Relaxed structures: AlB7N8

In AlB7N8, every Al atom was replaced by Sc or In. Each began in the structure of AlB7N8, and the atoms and the lattice relaxed within its symmetry.

ScB7N8 (Cmm2), unstable to distortion according to a learned potential, relaxed in PBE+D3(BJ) (VASP):
{"group": "Cmm2", "cell": {"a": 5.316, "b": 12.5, "c": 4.537}, "sites": [["B", "2a", 0, 0, 0.4814], ["B", "4c", 0.25, 0.25, 0.3407], ["B", "4d", 0.2346, 0, 0.992], ["B", "4e", 0, 0.2499, 0.8431], ["N", "2a", 0, 0, 0.8041], ["N", "2b", 0, 0.5, 0.9118], ["N", "4c", 0.25, 0.25, 0.6753], ["N", "4d", 0.2017, 0, 0.2941], ["N", "4e", 0, 0.2516, 0.1759], ["Sc", "2b", 0, 0.5, 0.494]]}

InB7N8 (Cmm2), unstable to distortion according to a learned potential, relaxed in PBE+D3(BJ) (VASP):
{"group": "Cmm2", "cell": {"a": 5.315, "b": 12.983, "c": 4.573}, "sites": [["B", "2a", 0, 0, 0.4832], ["B", "4c", 0.25, 0.25, 0.3371], ["B", "4d", 0.2337, 0, 0.9944], ["B", "4e", 0, 0.2496, 0.839], ["In", "2b", 0, 0.5, 0.507], ["N", "2a", 0, 0, 0.806], ["N", "2b", 0, 0.5, 0.9194], ["N", "4c", 0.25, 0.25, 0.6714], ["N", "4d", 0.2009, 0, 0.2954], ["N", "4e", 0, 0.2505, 0.1715]]}
